Crystal record: Au2In3 (P-3m1)

Au2In3 was derived from Ir2In3 (P-3m1) by replacing Ir by Au.

Structure relaxed by r2SCAN in our DFT code. Relaxed separately: PBEsol (our DFT code).

Computing times, on virtual CPUs of a shared AMD EPYC server
Method | k-points | One run
r2SCAN (our DFT code) | 9×9×6 | 50 s on 1 CPU
PBEsol (our DFT code) | 9×9×6 | 27 s on 1 CPU
r2SCAN+SOC (our DFT code) | 9×9×6 | 87 s on 1 CPU
MS-PBEl (VASP) | 9×9×6 | not given
HSE06 (our DFT code) | 7×7×5 | 75 s on 4 CPUs
One run is the wall time to compute the 5-atom cell from scratch, at fixed geometry with those k-points, plus any analysis of its bands, orbitals and charges, which differs between methods.

The plasma energy is the unscreened one, from the bands' slopes on the Fermi surface, which was sampled on a fine grid of its own, and not on the k-mesh. It is not the plasmon's energy, which is shifted by transitions between bands. Among metals that have been measured, Drude fits to optical data mostly come within 10% of such values for simple and noble metals. They are up to about 40% lower for transition metals and their compounds, and lower still for strongly correlated ones. The mean over directions is a root mean square. Spin-orbit coupling can matter with Au: in tests on metals with 5d elements, it lowered the plasma energy by 5% typically and 17% at most. The resistivity is only the part that phonons cause in a perfect, ordered crystal, by the Boltzmann equation with harmonic phonons and no thermal expansion. In tests, half of 74 compounds measured 1.1 to 2 times r2SCAN's value, or 1.2 to 2.1 times PBEsol's, in part from their defects. A quarter measured more, carbides often several times as much, and a few about a third less than was computed. Spin-orbit coupling is left out, and can matter with Au: in tests with Ta, W, Re, Ir and Pt, leaving it out put the resistivity 4 to 36% low. The mean over directions is the inverse of the mean conductivity, and is near a polycrystal's value.

data_Au2In3
_symmetry_space_group_name_H-M 'P-3m1'
_symmetry_Int_Tables_number 164
_cell_length_a 4.568
_cell_length_b 4.568
_cell_length_c 6.43
_cell_angle_alpha 90
_cell_angle_beta 90
_cell_angle_gamma 120
loop_
_atom_site_label
_atom_site_fract_x
_atom_site_fract_y
_atom_site_fract_z
In1 0 0 0
In2 0.6667 0.3333 0.3413
Au1 0.3333 0.6667 0.2065

Method | Formation energy (eV/atom) | Volume per atom (Å³) | Resistivity from phonons at 300 K (mean over directions), in μΩ cm | Drude plasma energy (mean over directions), in eV
r2SCAN | −0.225 | 23.24 | 15.7 | 7.63
PBEsol | −0.175 | 22.62 | 16.2 | 7.39

It has no band gap in r2SCAN. It has none in HSE06 either.

At 0 K, r2SCAN finds no imaginary vibration in a supercell of 90 atoms.